Relaxed structures: Nb2BiO6

In Nb2BiO6, every O atom was replaced by C, N or S. Each began in the structure of Nb2BiO6, and the atoms and the lattice relaxed within its symmetry.

Nb2BiO6 (C2/m), relaxed in PBEsol:
{"group": "C2/m", "cell": {"a": 9.982, "b": 3.888, "c": 7.285, "beta": 115.85}, "sites": [["Bi", "2a", 0, 0, 0], ["Nb", "4i", 0.1779, 0, 0.6141], ["O", "4i", 0.019, 0, 0.6868], ["O", "4i", 0.1563, 0.5, 0.1277], ["O", "4i", 0.2065, 0.5, 0.5773]]}

Nb2BiN6 (C2/m), unstable to distortion according to a learned potential, relaxed in PBEsol:
{"group": "C2/m", "cell": {"a": 10.705, "b": 3.687, "c": 7.038, "beta": 117.98}, "sites": [["Bi", "2a", 0, 0, 0], ["N", "4i", 0.0181, 0, 0.6946], ["N", "4i", 0.1458, 0.5, 0.1192], ["N", "4i", 0.2359, 0.5, 0.6242], ["Nb", "4i", 0.1619, 0, 0.5957]]}

Nb2BiS6 (C2/m), unstable to distortion according to a learned potential, relaxed in PBEsol:
{"group": "C2/m", "cell": {"a": 11.444, "b": 4.782, "c": 8.323, "beta": 116.09}, "sites": [["Bi", "2a", 0, 0, 0], ["Nb", "4i", 0.1952, 0, 0.583], ["S", "4i", 0.0138, 0, 0.6781], ["S", "4i", 0.1547, 0.5, 0.1071], ["S", "4i", 0.199, 0.5, 0.6129]]}

Nb2BiN6 (C2/m), held on the lattice of Nb2BiO6, relaxed in r2SCAN:
{"group": "C2/m", "cell": {"a": 10.019, "b": 3.899, "c": 7.285, "beta": 115.61}, "sites": [["Bi", "2a", 0, 0, 0], ["N", "4i", 0.0099, 0, 0.6889], ["N", "4i", 0.147, 0.5, 0.12], ["N", "4i", 0.2218, 0.5, 0.6096], ["Nb", "4i", 0.1705, 0, 0.603]]}

Nb2BiN6 (C2/m), held on the lattice of Nb2BiO6, relaxed in PBEsol:
{"group": "C2/m", "cell": {"a": 9.982, "b": 3.888, "c": 7.285, "beta": 115.85}, "sites": [["Bi", "2a", 0, 0, 0], ["N", "4i", 0.0114, 0, 0.6892], ["N", "4i", 0.1457, 0.5, 0.1226], ["N", "4i", 0.2253, 0.5, 0.6131], ["Nb", "4i", 0.17, 0, 0.5985]]}
